Relaxed structures: HgZnSSe

In HgZnSSe, one Zn atom in 6 (site 1 of 3) was replaced by Ga or Sb. All runs used one cell of 24 atoms, in which the atoms and the lattice relaxed.

HgZnSSe (Pm), relaxed in r2SCAN (our DFT code):
{"group": "Pm", "cell": {"a": 7.064, "b": 4.063, "c": 10.123, "beta": 90.17}, "sites": [["Hg", "1a", 0.1651, 0, 0.9327], ["Hg", "1a", 0.8255, 0, 0.6046], ["Hg", "1b", 0.3408, 0.5, 0.5644], ["S", "1a", 0.1656, 0, 0.1851], ["S", "1a", 0.51, 0, 0.4742], ["S", "1a", 0.8157, 0, 0.8516], ["Se", "1b", 0.352, 0.5, 0.8284], ["Se", "1b", 0.6661, 0.5, 0.1635], ["Se", "1b", 0.9905, 0.5, 0.4852], ["Zn", "1a", 0.4958, 0, 0.245], ["Zn", "1b", 0.0023, 0.5, 0.244], ["Zn", "1b", 0.6707, 0.5, 0.9214]]}

HgZnSSe (Pm), relaxed in PBEsol (our DFT code):
{"group": "Pm", "cell": {"a": 7.024, "b": 4.036, "c": 10.036, "beta": 90.15}, "sites": [["Hg", "1a", 0.3418, 0, 0.5666], ["Hg", "1b", 0.1621, 0.5, 0.9318], ["Hg", "1b", 0.824, 0.5, 0.6023], ["S", "1b", 0.1663, 0.5, 0.1847], ["S", "1b", 0.5086, 0.5, 0.475], ["S", "1b", 0.8157, 0.5, 0.8503], ["Se", "1a", 0.3515, 0, 0.8296], ["Se", "1a", 0.667, 0, 0.1642], ["Se", "1a", 0.9921, 0, 0.4858], ["Zn", "1a", 0.0037, 0, 0.2437], ["Zn", "1a", 0.6716, 0, 0.9212], ["Zn", "1b", 0.4956, 0.5, 0.2447]]}

HgZnSSe (Pm), relaxed in BEEF-vdW (VASP):
{"group": "Pm", "cell": {"a": 7.211, "b": 4.145, "c": 10.343, "beta": 90.2}, "sites": [["Hg", "1a", 0.3414, 0, 0.5611], ["Hg", "1b", 0.1677, 0.5, 0.9331], ["Hg", "1b", 0.8295, 0.5, 0.6069], ["S", "1b", 0.1644, 0.5, 0.1858], ["S", "1b", 0.5124, 0.5, 0.4735], ["S", "1b", 0.8145, 0.5, 0.8534], ["Se", "1a", 0.3521, 0, 0.8272], ["Se", "1a", 0.6644, 0, 0.1635], ["Se", "1a", 0.9901, 0, 0.4846], ["Zn", "1a", 0.0005, 0, 0.2433], ["Zn", "1a", 0.6688, 0, 0.9219], ["Zn", "1b", 0.4942, 0.5, 0.2458]]}

HgZnSSe (Pm), relaxed in r2SCAN+D3(BJ)-ATM (our DFT code):
{"group": "Pm", "cell": {"a": 7.031, "b": 4.045, "c": 10.093, "beta": 90.19}, "sites": [["Hg", "1a", 0.1663, 0, 0.9334], ["Hg", "1a", 0.8261, 0, 0.6061], ["Hg", "1b", 0.3403, 0.5, 0.5633], ["S", "1a", 0.1655, 0, 0.1855], ["S", "1a", 0.511, 0, 0.474], ["S", "1a", 0.8162, 0, 0.8524], ["Se", "1b", 0.3518, 0.5, 0.8274], ["Se", "1b", 0.6655, 0.5, 0.1632], ["Se", "1b", 0.9894, 0.5, 0.4848], ["Zn", "1a", 0.4958, 0, 0.245], ["Zn", "1b", 0.0017, 0.5, 0.2436], ["Zn", "1b", 0.6704, 0.5, 0.9212]]}

HgZnSSe (Pm), relaxed in HSE06 (our DFT code):
{"group": "Pm", "cell": {"a": 7.101, "b": 4.085, "c": 10.114, "beta": 90.07}, "sites": [["Hg", "1a", 0.3415, 0, 0.5692], ["Hg", "1b", 0.1611, 0.5, 0.9299], ["Hg", "1b", 0.8239, 0.5, 0.5984], ["S", "1b", 0.1664, 0.5, 0.1829], ["S", "1b", 0.506, 0.5, 0.4773], ["S", "1b", 0.8167, 0.5, 0.8478], ["Se", "1a", 0.3506, 0, 0.8316], ["Se", "1a", 0.6675, 0, 0.1648], ["Se", "1a", 0.9939, 0, 0.4872], ["Zn", "1a", 0.0043, 0, 0.2443], ["Zn", "1a", 0.6725, 0, 0.921], ["Zn", "1b", 0.4956, 0.5, 0.2455]]}

Ga substituting for Zn (site 1 of 3) in HgZnSSe (Pm), 1 in 6, relaxed in r2SCAN (our DFT code):
24
Lattice="0 8.1465 0 7.1117 4.0733 0.0088 -0.0012 -4.0733 -10.195" pbc="T T T"
Se 2.365 0.005 -8.52
Se 2.365 4.069 -8.52
S 5.932 2.037 -8.308
S 5.914 6.11 -8.312
Zn 3.631 2.037 -7.666
Zn 7.056 4.05 -7.659
Ga 3.593 6.11 -7.7
Zn 7.056 8.17 -7.659
S 3.491 2.037 -5.366
S 3.476 6.11 -5.411
Se 0.056 0.008 -5.239
Se 0.056 4.065 -5.239
Hg 4.689 4.062 -4.4
Hg 4.689 8.158 -4.4
Hg 1.264 2.037 -4.039
Hg 1.208 6.11 -4.012
Se 4.599 4.083 -1.74
Se 4.599 8.137 -1.74
S 1.325 2.037 -1.517
S 1.335 6.11 -1.482
Zn 2.348 4.063 -0.819
Zn 2.348 8.157 -0.819
Hg 5.968 10.183 -0.758
Hg 5.968 6.11 -0.712

Ga substituting for Zn (site 1 of 3) in HgZnSSe (Pm), 1 in 6, relaxed in PBEsol (our DFT code):
24
Lattice="0 8.11 0 7.067 4.055 0.0115 -0.0051 -4.055 -10.0878" pbc="T T T"
Se 2.343 0.018 -8.427
Se 2.343 4.037 -8.427
S 5.896 2.027 -8.223
S 5.888 6.082 -8.226
Zn 3.609 2.027 -7.586
Zn 7.01 4.034 -7.586
Ga 3.566 6.082 -7.616
Zn 7.01 8.131 -7.586
S 3.474 2.027 -5.292
S 3.454 6.082 -5.317
Se 0.049 0.009 -5.178
Se 0.049 4.046 -5.178
Hg 4.652 4.046 -4.349
Hg 4.652 8.119 -4.349
Hg 1.254 2.027 -4.011
Hg 1.191 6.082 -3.984
Se 4.577 4.064 -1.712
Se 4.577 8.101 -1.712
S 1.314 2.027 -1.507
S 1.319 6.082 -1.478
Zn 2.326 4.047 -0.815
Zn 2.326 8.118 -0.815
Hg 5.937 6.082 -0.708
Hg 5.931 10.137 -0.746

Ga substituting for Zn (site 1 of 3) in HgZnSSe (Pm), 1 in 6, relaxed in BEEF-vdW (VASP):
24
Lattice="0 8.3246 0 7.2615 4.1623 0.0085 -0.0005 -4.1623 -10.4074" pbc="T T T"
Se 2.421 0.001 -8.693
Se 2.421 4.161 -8.693
S 6.055 2.081 -8.478
S 6.034 6.243 -8.479
Ga 3.675 6.243 -7.855
Zn 3.712 2.081 -7.82
Zn 7.197 4.132 -7.824
Zn 7.197 8.355 -7.824
S 3.555 2.081 -5.484
S 3.55 6.243 -5.535
Se 0.064 0.005 -5.354
Se 0.064 4.158 -5.354
Hg 4.79 4.145 -4.514
Hg 4.79 8.342 -4.514
Hg 1.271 2.081 -4.114
Hg 1.219 6.243 -4.08
Se 4.693 4.169 -1.783
Se 4.693 8.318 -1.783
S 1.362 2.081 -1.536
S 1.379 6.243 -1.497
Zn 2.407 4.144 -0.826
Zn 2.407 8.343 -0.826
Hg 6.091 10.406 -0.782
Hg 6.082 6.243 -0.735

Ga substituting for Zn (site 1 of 3) in HgZnSSe (Pm), 1 in 6, relaxed in r2SCAN+D3(BJ)-ATM (our DFT code):
24
Lattice="0 8.1067 0 7.0798 4.0533 0.0091 -0.0016 -4.0533 -10.165" pbc="T T T"
Se 2.355 0.005 -8.498
Se 2.355 4.048 -8.498
S 5.905 2.027 -8.281
S 5.891 6.08 -8.287
Ga 3.577 6.08 -7.679
Zn 3.613 2.027 -7.644
Zn 7.029 4.032 -7.64
Zn 7.029 8.128 -7.64
S 3.466 2.027 -5.352
S 3.456 6.08 -5.397
Se 0.061 0.005 -5.227
Se 0.061 4.048 -5.227
Hg 4.67 4.04 -4.393
Hg 4.67 8.12 -4.393
Hg 1.252 2.027 -4.016
Hg 1.209 6.08 -3.988
Se 4.578 4.062 -1.742
Se 4.578 8.098 -1.742
S 1.314 2.027 -1.508
S 1.327 6.08 -1.47
Zn 2.337 4.042 -0.817
Zn 2.337 8.118 -0.817
Hg 5.934 6.08 -0.701
Hg 5.937 10.133 -0.748

Ga substituting for Zn (site 1 of 3) in HgZnSSe (Pm), 1 in 6, relaxed in HSE06 (our DFT code):
24
Lattice="0 8.1897 0 7.1539 4.0949 -0.0065 0.0208 -4.0949 -10.1774" pbc="T T T"
Se 2.39 -0.004 -8.493
Se 2.39 4.099 -8.493
S 5.976 2.047 -8.325
S 5.949 6.142 -8.327
Zn 3.671 2.047 -7.653
Zn 7.103 4.07 -7.658
Ga 3.632 6.142 -7.685
Zn 7.103 8.215 -7.658
S 3.542 6.142 -5.379
S 3.546 2.047 -5.33
Se 0.051 0.007 -5.208
Se 0.051 4.088 -5.208
Hg 4.735 4.077 -4.369
Hg 4.735 8.208 -4.369
Hg 1.295 2.047 -4.089
Hg 1.255 6.142 -4.073
Se 4.634 4.104 -1.719
Se 4.634 8.181 -1.719
S 1.319 2.047 -1.55
S 1.328 6.142 -1.526
Zn 2.347 4.083 -0.828
Zn 2.347 8.201 -0.828
Hg 6.02 10.237 -0.795
Hg 6.022 6.142 -0.748

Sb substituting for Zn (site 1 of 3) in HgZnSSe (Pm), 1 in 6, relaxed in r2SCAN (our DFT code):
24
Lattice="0 8.1913 0 7.3524 4.0956 0.0509 -0.0614 -4.0956 -9.9736" pbc="T T T"
Se 2.177 0.214 -8.272
Se 2.177 3.881 -8.272
Sb 3.718 6.143 -8.176
S 6.428 6.143 -8.132
S 6.022 2.048 -7.995
Zn 3.692 2.048 -7.385
Zn 7.178 4.064 -7.306
Zn 7.178 8.223 -7.306
S 3.763 6.143 -5.569
S 3.582 2.048 -5.09
Se 7.286 4.07 -4.904
Se 7.286 8.217 -4.904
Hg 1.529 6.143 -4.316
Hg 4.724 4.139 -4.13
Hg 4.724 8.148 -4.13
Hg 1.256 2.048 -4.017
S 1.43 6.143 -1.674
Se 4.726 4.084 -1.484
Se 4.726 8.203 -1.484
S 1.361 2.048 -1.416
Zn 2.348 4.153 -0.775
Zn 2.348 8.134 -0.775
Hg 6.372 10.239 -0.823
Hg 6.227 6.143 -0.662

Sb substituting for Zn (site 1 of 3) in HgZnSSe (Pm), 1 in 6, relaxed in PBEsol (our DFT code):
24
Lattice="0 8.1481 0 7.2979 4.074 0.0504 -0.0611 -4.074 -9.8452" pbc="T T T"
Se 2.159 0.227 -8.151
Se 2.159 3.847 -8.151
Sb 3.685 6.111 -8.12
S 6.371 6.111 -8.04
S 5.981 2.037 -7.899
Zn 3.68 2.037 -7.285
Zn 7.117 4.038 -7.218
Zn 7.117 8.185 -7.218
S 3.748 6.111 -5.455
S 3.552 2.037 -5.002
Se 7.233 4.051 -4.829
Se 7.233 8.171 -4.829
Hg 1.519 6.111 -4.279
Hg 4.691 4.113 -4.086
Hg 4.691 8.109 -4.086
Hg 1.245 2.037 -3.951
S 1.423 6.111 -1.665
Se 4.692 4.058 -1.457
Se 4.692 8.164 -1.457
S 1.349 2.037 -1.384
Zn 2.326 4.131 -0.766
Zn 2.326 8.091 -0.766
Hg 6.33 10.185 -0.827
Hg 6.176 6.111 -0.672

Sb substituting for Zn (site 1 of 3) in HgZnSSe (Pm), 1 in 6, relaxed in BEEF-vdW (VASP) (doubtful: this method may have relaxed the cell to another structure than the given one):
24
Lattice="0 8.3712 0 7.5127 4.1856 0.0344 -0.0379 -4.1856 -10.3351" pbc="T T T"
Se 2.318 0.188 -8.631
Se 2.318 3.998 -8.631
S 6.61 6.278 -8.47
S 6.22 2.093 -8.345
Sb 3.813 6.278 -8.014
Zn 3.838 2.093 -7.718
Zn 7.412 4.151 -7.695
Zn 7.412 8.406 -7.695
S 3.645 6.278 -5.526
S 3.681 2.093 -5.385
Se 7.489 4.265 -5.226
Se 7.489 8.292 -5.226
Hg 4.936 4.146 -4.365
Hg 4.936 8.411 -4.365
Hg 1.172 6.278 -4.247
Hg 1.394 2.093 -4.064
Se 4.824 4.189 -1.653
Se 4.824 8.367 -1.653
S 1.427 6.278 -1.634
S 1.399 2.093 -1.465
Zn 2.441 4.218 -0.841
Zn 2.441 8.339 -0.841
Hg 6.395 10.464 -0.806
Hg 6.328 6.278 -0.71

Sb substituting for Zn (site 1 of 3) in HgZnSSe (Pm), 1 in 6, relaxed in r2SCAN+D3(BJ)-ATM (our DFT code):
24
Lattice="0 8.1303 0 7.3327 4.0652 0.0551 -0.0673 -4.0652 -9.9062" pbc="T T T"
Se 2.153 0.204 -8.196
Se 2.153 3.861 -8.196
Sb 3.715 6.098 -8.193
S 6.412 6.098 -8.086
S 5.985 2.033 -7.932
Zn 3.668 2.033 -7.327
Zn 7.134 4.031 -7.232
Zn 7.134 8.164 -7.232
S 3.815 6.098 -5.578
S 3.554 2.033 -5.038
Se 7.249 4.004 -4.837
Se 7.249 8.192 -4.837
Hg 1.608 6.098 -4.351
Hg 4.683 4.118 -4.069
Hg 4.683 8.078 -4.069
Hg 1.214 2.033 -4.022
S 1.45 6.098 -1.695
S 1.356 2.033 -1.411
Se 4.71 4.047 -1.438
Se 4.71 8.149 -1.438
Zn 2.328 4.124 -0.757
Zn 2.328 8.071 -0.757
Hg 6.397 10.163 -0.849
Hg 6.229 6.098 -0.655
